Hexagonal Ta4Al3 from first principles

Ta4Al3 was modelled from Nb4Al3 (P6/mmm) by replacing Nb by Ta.

Method
The geometry is from r2SCAN (our DFT code, 500 eV cutoff) under symmetry constraints. Values from the hybrid HSE06 (our DFT code) follow a separate relaxation.

Computing times, on virtual CPUs of a shared AMD EPYC server
Method | k-points | One run
r2SCAN (our DFT code) | 8×8×7 | 26 s on 1 CPU
r2SCAN+SOC (our DFT code) | 8×8×7 | 33 s on 1 CPU
TM (VASP) | 8×8×7 | not given
HSEsol (our DFT code) | 7×7×6 | 28 s on 4 CPUs
HSE06 (our DFT code) | 7×7×6 | 25 s on 4 CPUs
One run is the wall time to compute the 7-atom cell from scratch, at fixed geometry with those k-points, plus any analysis of its bands, orbitals and charges, which differs between methods.

The resistivity is only the part that phonons cause in a perfect, ordered crystal, by the Boltzmann equation with harmonic phonons and no thermal expansion. In tests, half of 74 compounds measured 1.1 to 2 times r2SCAN's value, or 1.2 to 2.1 times PBEsol's, in part from their defects. A quarter measured more, carbides often several times as much, and a few about a third less than was computed. Spin-orbit coupling is left out, and can matter with Ta: in tests with Ta, W, Re, Ir and Pt, leaving it out put the resistivity 4 to 36% low. With a mean free path under about 3 nm a real metal's resistivity begins to saturate. That is left out, and may be why PBEsol puts titanium's and vanadium's about 25% high. Vanadium's is 60% high in r2SCAN, which makes its coupling too strong. The mean over directions is the inverse of the mean conductivity, and is near a polycrystal's value. HSE06 tends to make a metal's bands too wide and its moments too large, so a GGA is often nearer to measurement.

Properties
Property | Method and value
Formation energy (eV/atom) | r2SCAN gives −0.255, HSE06 gives −0.266
Volume per atom (Å³) | r2SCAN gives 16.55, HSE06 gives 16.54
Resistivity from phonons at 300 K (mean over directions), in μΩ cm | r2SCAN gives 52.8

It has no band gap in r2SCAN, and the states at the Fermi level are mainly Ta d. It has none in HSEsol or HSE06 either. All-electron LDA in the program FLEUR has no result, as it failed a test of convergence.

Stability
At 0 K, r2SCAN finds no imaginary vibration in a supercell of 56 atoms.

Structure
The crystal is hexagonal (P6/mmm). Its primitive cell in POSCAR format:
Ta4Al3
1.0
5.113 0 0
-2.5565 4.428 0
0 0 5.1164
Al Ta
3 4
Direct
0.5 0 0.5
0.5 0.5 0.5
0 0.5 0.5
0.3333 0.6667 0
0.6667 0.3333 0
0 0 0.2402
0 0 0.7598